Relaxed structures: Ni4Ti3Al

In Ni4Ti3Al, every Ni atom was replaced by Co, Cu or Rh. Each began in the structure of Ni4Ti3Al, and the atoms and the lattice relaxed within its symmetry.

Ni4Ti3Al (Im-3m), relaxed in LAK (VASP):
{"group": "Im-3m", "cell": {"a": 6.009}, "sites": [["Al", "2a", 0, 0, 0], ["Ni", "8c", 0.25, 0.25, 0.25], ["Ti", "6b", 0, 0, 0.5]]}

Ni4Ti3Al (Im-3m), relaxed in PBE (CP2K):
{"group": "Im-3m", "cell": {"a": 5.97}, "sites": [["Al", "2a", 0, 0, 0], ["Ni", "8c", 0.25, 0.25, 0.25], ["Ti", "6b", 0, 0, 0.5]]}

Rh4Ti3Al (Im-3m), unstable to distortion according to a learned potential, relaxed in LAK (VASP):
{"group": "Im-3m", "cell": {"a": 6.209}, "sites": [["Al", "2a", 0, 0, 0], ["Rh", "8c", 0.25, 0.25, 0.25], ["Ti", "6b", 0, 0, 0.5]]}

Rh4Ti3Al (Im-3m), unstable to distortion according to a learned potential, relaxed in PBE (CP2K):
{"group": "Im-3m", "cell": {"a": 6.171}, "sites": [["Al", "2a", 0, 0, 0], ["Rh", "8c", 0.25, 0.25, 0.25], ["Ti", "6b", 0, 0, 0.5]]}

Rh4Ti3Al (Im-3m), held on the lattice of Ni4Ti3Al, relaxed in PBEsol (GPAW):
{"group": "Im-3m", "cell": {"a": 5.899}, "sites": [["Al", "2a", 0, 0, 0], ["Rh", "8c", 0.25, 0.25, 0.25], ["Ti", "6b", 0, 0, 0.5]]}
